Crystal record: Sr3MgC8 (Cm)

This crystal was derived from CaC2 (C2/m) by replacing Ca by Mg, then replacing 75% of the Mg by Sr in an ordered pattern.

VASP relaxed the cell in HSE06, with PBE PAW potentials (C, Mg, Sr_sv), a 520 eV cutoff, Gaussian smearing of 0.02 eV, 25% exact exchange screened at 0.2 1/Å, and energies, forces and stresses corrected to twice the k-points along each axis by r2SCAN's change. A copy was also relaxed with r2SCAN (VASP).

Computing times, on virtual CPUs of a shared Intel Xeon server
Method | k-points | One run
HSE06 (VASP) | 4×2×4 | 6.1 min on 8 CPUs
r2SCAN (VASP) | 7×4×7 | 5 min on 2 CPUs
r2SCAN+D4 (VASP) | 7×4×7 | 6.1 min on 2 CPUs
HSE12s (VASP) | 4×2×4 | 2.3 min on 16 CPUs
One run is the wall time to compute the 12-atom cell from scratch, at fixed geometry with those k-points, plus any analysis of its bands, orbitals and charges, which differs between methods. Semilocal runs correct the energies, forces and stresses of HSE06 (VASP) for a coarse k-mesh, and a single run's time leaves them out.

An atom moved by 0.9 Å as the cell relaxed, so its bonds may not be those that it was built with. A machine-learned potential finds that this structure, once disturbed, distorts and gains at least 34 meV per atom. The formation energy's elemental references include diamond-cubic C. The HSE06 k-mesh is coarse, which can put its gap about 0.1 eV off.

Monoclinic, Cm (No. 8), with a = 15.256 Å, b = 3.950 Å, c = 7.402 Å, β = 107.6°
C 2a (0.7200, 0, 0.778), 2a (0.2042, 0, 0.272), 2a (0.7808, 0, 0.696), 2a (0.2649, 0, 0.191), 2a (0.9805, 0, 0.455), 2a (0.4726, 0, 0.015), 2a (0.5467, 0, 0.975), 2a (0.0373, 0, 0.617)
Sr 2a (0.8649, 0, 0.093), 2a (0.3841, 0, 0.610), 2a (0.6122, 0, 0.390)
Mg 2a (0.1319, 0, 0.907)

Band gap (eV): HSE06 gives 3.67, r2SCAN gives 2.71
Formation energy (eV/atom): HSE06 gives 0.109, r2SCAN gives −0.055
Volume per atom (Å³): HSE06 gives 17.71, r2SCAN gives 17.71
Harmonic-mean electron mass (m_e): r2SCAN gives 0.606

In HSE06 the gap is nearly direct in this ordered cell; the conduction edge is mainly Sr d and C p.

At 0 K, the machine-learned potential PET-OMat-S finds it unstable, with imaginary vibration at the zone centre (down to 222i cm⁻¹). In HSE06 it is unstable against its elements.